Relaxed structures: AgGaTe2

In AgGaTe2, every Te atom was replaced by S or Se. Each began in the structure of AgGaTe2, and the atoms and the lattice relaxed within its symmetry.

AgGaTe2 (I-42d), relaxed in PBE (GPAW):
{"group": "I-42d", "cell": {"a": 6.392, "c": 12.324}, "sites": [["Ag", "4a", 0, 0, 0], ["Ga", "4b", 0, 0, 0.5], ["Te", "8d", 0.2344, 0.25, 0.625]]}

AgGaTe2 (I-42d), relaxed in PW91 (VASP):
{"group": "I-42d", "cell": {"a": 6.403, "c": 12.334}, "sites": [["Ag", "4a", 0, 0, 0], ["Ga", "4b", 0, 0, 0.5], ["Te", "8d", 0.234, 0.25, 0.625]]}

AgGaS2 (I-42d), relaxed in PBE (GPAW):
{"group": "I-42d", "cell": {"a": 5.784, "c": 10.682}, "sites": [["Ag", "4a", 0, 0, 0], ["Ga", "4b", 0, 0, 0.5], ["S", "8d", 0.2163, 0.25, 0.625]]}

AgGaS2 (I-42d), relaxed in PW91 (VASP):
{"group": "I-42d", "cell": {"a": 5.77, "c": 10.612}, "sites": [["Ag", "4a", 0, 0, 0], ["Ga", "4b", 0, 0, 0.5], ["S", "8d", 0.2139, 0.25, 0.625]]}

AgGaS2 (I-42d), relaxed in LDA (SIESTA):
{"group": "I-42d", "cell": {"a": 5.623, "c": 10.447}, "sites": [["Ag", "4a", 0, 0, 0], ["Ga", "4b", 0, 0, 0.5], ["S", "8d", 0.2207, 0.25, 0.625]]}

AgGaSe2 (I-42d), relaxed in PBE (GPAW):
{"group": "I-42d", "cell": {"a": 6.048, "c": 11.293}, "sites": [["Ag", "4a", 0, 0, 0], ["Ga", "4b", 0, 0, 0.5], ["Se", "8d", 0.2226, 0.25, 0.625]]}

AgGaSe2 (I-42d), relaxed in PW91 (VASP):
{"group": "I-42d", "cell": {"a": 6.044, "c": 11.265}, "sites": [["Ag", "4a", 0, 0, 0], ["Ga", "4b", 0, 0, 0.5], ["Se", "8d", 0.2216, 0.25, 0.625]]}

AgGaSe2 (I-42d), relaxed in LDA (SIESTA):
{"group": "I-42d", "cell": {"a": 5.914, "c": 11.037}, "sites": [["Ag", "4a", 0, 0, 0], ["Ga", "4b", 0, 0, 0.5], ["Se", "8d", 0.2254, 0.25, 0.625]]}
